Relaxed structures: MgLaZnIn2

In MgLaZnIn2, every Mg atom was replaced by Al, Ag or Cd. Each began in the structure of MgLaZnIn2, and the atoms and the lattice relaxed within its symmetry.

MgLaZnIn2 (I-4m2), relaxed in PBEsol+D3(BJ) (VASP):
{"group": "I-4m2", "cell": {"a": 4.404, "c": 11.83}, "sites": [["In", "4e", 0, 0, 0.3854], ["La", "2a", 0, 0, 0], ["Mg", "2c", 0, 0.5, 0.25], ["Zn", "2d", 0, 0.5, 0.75]]}

MgLaZnIn2 (I-4m2), relaxed in r2SCAN+SOC (our DFT code):
{"group": "I-4m2", "cell": {"a": 4.527, "c": 12.063}, "sites": [["In", "4e", 0, 0, 0.3849], ["La", "2a", 0, 0, 0], ["Mg", "2c", 0, 0.5, 0.25], ["Zn", "2d", 0, 0.5, 0.75]]}

AlLaZnIn2 (I-4m2), unstable to distortion according to a learned potential, relaxed in PBEsol (our DFT code):
{"group": "I-4m2", "cell": {"a": 4.487, "c": 11.433}, "sites": [["Al", "2c", 0, 0.5, 0.25], ["In", "4e", 0, 0, 0.3808], ["La", "2a", 0, 0, 0], ["Zn", "2d", 0, 0.5, 0.75]]}

AlLaZnIn2 (I-4m2), unstable to distortion according to a learned potential, relaxed in PBEsol+D3(BJ) (VASP):
{"group": "I-4m2", "cell": {"a": 4.414, "c": 11.328}, "sites": [["Al", "2c", 0, 0.5, 0.25], ["In", "4e", 0, 0, 0.3814], ["La", "2a", 0, 0, 0], ["Zn", "2d", 0, 0.5, 0.75]]}

AlLaZnIn2 (I-4m2), unstable to distortion according to a learned potential, relaxed in r2SCAN+SOC (our DFT code):
{"group": "I-4m2", "cell": {"a": 4.545, "c": 11.472}, "sites": [["Al", "2c", 0, 0.5, 0.25], ["In", "4e", 0, 0, 0.3798], ["La", "2a", 0, 0, 0], ["Zn", "2d", 0, 0.5, 0.75]]}

AlLaZnIn2 (I-4m2), unstable to distortion according to a learned potential, relaxed in OFR2 (VASP):
{"group": "I-4m2", "cell": {"a": 4.502, "c": 11.406}, "sites": [["Al", "2c", 0, 0.5, 0.25], ["In", "4e", 0, 0, 0.3803], ["La", "2a", 0, 0, 0], ["Zn", "2d", 0, 0.5, 0.75]]}

AgLaZnIn2 (I-4m2), unstable to distortion according to a learned potential, relaxed in PBEsol (our DFT code):
{"group": "I-4m2", "cell": {"a": 4.542, "c": 11.245}, "sites": [["Ag", "2c", 0, 0.5, 0.25], ["In", "4e", 0, 0, 0.3784], ["La", "2a", 0, 0, 0], ["Zn", "2d", 0, 0.5, 0.75]]}

AgLaZnIn2 (I-4m2), unstable to distortion according to a learned potential, relaxed in PBEsol+D3(BJ) (VASP):
{"group": "I-4m2", "cell": {"a": 4.471, "c": 11.127}, "sites": [["Ag", "2c", 0, 0.5, 0.25], ["In", "4e", 0, 0, 0.3791], ["La", "2a", 0, 0, 0], ["Zn", "2d", 0, 0.5, 0.75]]}

AgLaZnIn2 (I-4m2), unstable to distortion according to a learned potential, relaxed in r2SCAN+SOC (our DFT code):
{"group": "I-4m2", "cell": {"a": 4.593, "c": 11.344}, "sites": [["Ag", "2c", 0, 0.5, 0.25], ["In", "4e", 0, 0, 0.3779], ["La", "2a", 0, 0, 0], ["Zn", "2d", 0, 0.5, 0.75]]}

AgLaZnIn2 (I-4m2), unstable to distortion according to a learned potential, relaxed in OFR2 (VASP):
{"group": "I-4m2", "cell": {"a": 4.548, "c": 11.259}, "sites": [["Ag", "2c", 0, 0.5, 0.25], ["In", "4e", 0, 0, 0.3783], ["La", "2a", 0, 0, 0], ["Zn", "2d", 0, 0.5, 0.75]]}

CdLaZnIn2 (I-4m2), relaxed in PBEsol (our DFT code):
{"group": "I-4m2", "cell": {"a": 4.51, "c": 11.759}, "sites": [["Cd", "2c", 0, 0.5, 0.25], ["In", "4e", 0, 0, 0.384], ["La", "2a", 0, 0, 0], ["Zn", "2d", 0, 0.5, 0.75]]}

CdLaZnIn2 (I-4m2), relaxed in PBEsol+D3(BJ) (VASP):
{"group": "I-4m2", "cell": {"a": 4.437, "c": 11.649}, "sites": [["Cd", "2c", 0, 0.5, 0.25], ["In", "4e", 0, 0, 0.3846], ["La", "2a", 0, 0, 0], ["Zn", "2d", 0, 0.5, 0.75]]}

CdLaZnIn2 (I-4m2), relaxed in r2SCAN+SOC (our DFT code):
{"group": "I-4m2", "cell": {"a": 4.566, "c": 11.854}, "sites": [["Cd", "2c", 0, 0.5, 0.25], ["In", "4e", 0, 0, 0.3836], ["La", "2a", 0, 0, 0], ["Zn", "2d", 0, 0.5, 0.75]]}

CdLaZnIn2 (I-4m2), relaxed in OFR2 (VASP):
{"group": "I-4m2", "cell": {"a": 4.518, "c": 11.772}, "sites": [["Cd", "2c", 0, 0.5, 0.25], ["In", "4e", 0, 0, 0.384], ["La", "2a", 0, 0, 0], ["Zn", "2d", 0, 0.5, 0.75]]}

AlLaZnIn2 (I-4m2), held on the lattice of MgLaZnIn2, relaxed in r2SCAN (our DFT code):
{"group": "I-4m2", "cell": {"a": 4.529, "c": 12.065}, "sites": [["Al", "2c", 0, 0.5, 0.25], ["In", "4e", 0, 0, 0.3818], ["La", "2a", 0, 0, 0], ["Zn", "2d", 0, 0.5, 0.75]]}

AlLaZnIn2 (I-4m2), held on the lattice of MgLaZnIn2, relaxed in PBEsol (our DFT code):
{"group": "I-4m2", "cell": {"a": 4.476, "c": 11.979}, "sites": [["Al", "2c", 0, 0.5, 0.25], ["In", "4e", 0, 0, 0.3828], ["La", "2a", 0, 0, 0], ["Zn", "2d", 0, 0.5, 0.75]]}

AlLaZnIn2 (I-4m2), held on the lattice of MgLaZnIn2, relaxed in PBEsol+D3(BJ) (VASP):
{"group": "I-4m2", "cell": {"a": 4.404, "c": 11.83}, "sites": [["Al", "2c", 0, 0.5, 0.25], ["In", "4e", 0, 0, 0.3833], ["La", "2a", 0, 0, 0], ["Zn", "2d", 0, 0.5, 0.75]]}

AlLaZnIn2 (I-4m2), held on the lattice of MgLaZnIn2, relaxed in r2SCAN+SOC (our DFT code):
{"group": "I-4m2", "cell": {"a": 4.527, "c": 12.063}, "sites": [["Al", "2c", 0, 0.5, 0.25], ["In", "4e", 0, 0, 0.3819], ["La", "2a", 0, 0, 0], ["Zn", "2d", 0, 0.5, 0.75]]}

AlLaZnIn2 (I-4m2), held on the lattice of MgLaZnIn2, relaxed in OFR2 (VASP):
{"group": "I-4m2", "cell": {"a": 4.479, "c": 11.975}, "sites": [["Al", "2c", 0, 0.5, 0.25], ["In", "4e", 0, 0, 0.3824], ["La", "2a", 0, 0, 0], ["Zn", "2d", 0, 0.5, 0.75]]}
